Crystal record: Li2AcBSe2S2 (Fmm2)

Li2AcBSe2S2 was built from Li2AcBS4 (I-42m) by replacing 50% of the S by Se in an ordered pattern.

How was it computed?
The geometry is from r2SCAN (our DFT code, 590 eV cutoff) under symmetry constraints. Single-point runs followed with the hybrid HSE06 (our DFT code). Values from PBEsol (our DFT code) follow a separate relaxation.

Computing times, on virtual CPUs of a shared AMD EPYC server
Method | k-points | One run
r2SCAN (our DFT code) | 5×5×5 | 72 s on 1 CPU
PBEsol (our DFT code) | 5×5×5 | 57 s on 1 CPU
r2SCAN+D3(BJ)-ATM (our DFT code) | 5×5×5 | 37 s on 1 CPU
HSE06 (our DFT code) | 3×3×3 | 90 s on 1 CPU
One run is the wall time to compute the 8-atom cell from scratch, at fixed geometry with those k-points, plus any analysis of its bands, orbitals and charges, which differs between methods.

Spin-orbit coupling is left out of the properties listed below, though the crystal holds Ac. The formation energy's elemental references include the S8 molecule.

Where are the atoms?
{"space_group": "Fmm2 (No. 42)", "abc_angstrom": [9.008, 9.458, 7.65], "angles": [90, 90, 90], "sites": [["Li", "8b", 0.25, 0.25, 0.2714], ["B", "4a", 0, 0, 0.4835], ["Se", "8c", 0, 0.3181, 0.1413], ["S", "8d", 0.1786, 0, 0.3449], ["Ac", "4a", 0, 0, 0.0013]]}

B has 2 S at 1.93 and 2 Se at 2.10 Å.

What is known of its stability?
At 0 K, r2SCAN finds no imaginary vibration at the zone centre.

What does the calculation predict?
Property | r2SCAN | HSE06 | PBEsol
Band gap (eV) | 2.05 | 2.54 | 1.55
Formation energy (eV/atom) | −1.451 | n/a | −1.277
Volume per atom (Å³) | 20.37 | n/a | 19.65
Mean static permittivity | 11.3 | n/a | 11.9
Bulk modulus (GPa) | n/a | n/a | 60
Harmonic-mean electron mass (m_e) | 0.426 | n/a | 0.427

In r2SCAN the gap is direct; the valence edge is mainly S p and Se p; the conduction edge is mainly Ac d and B s. AK13 in the program VASP disagrees on the harmonic-mean electron mass, giving 0.534 m_e.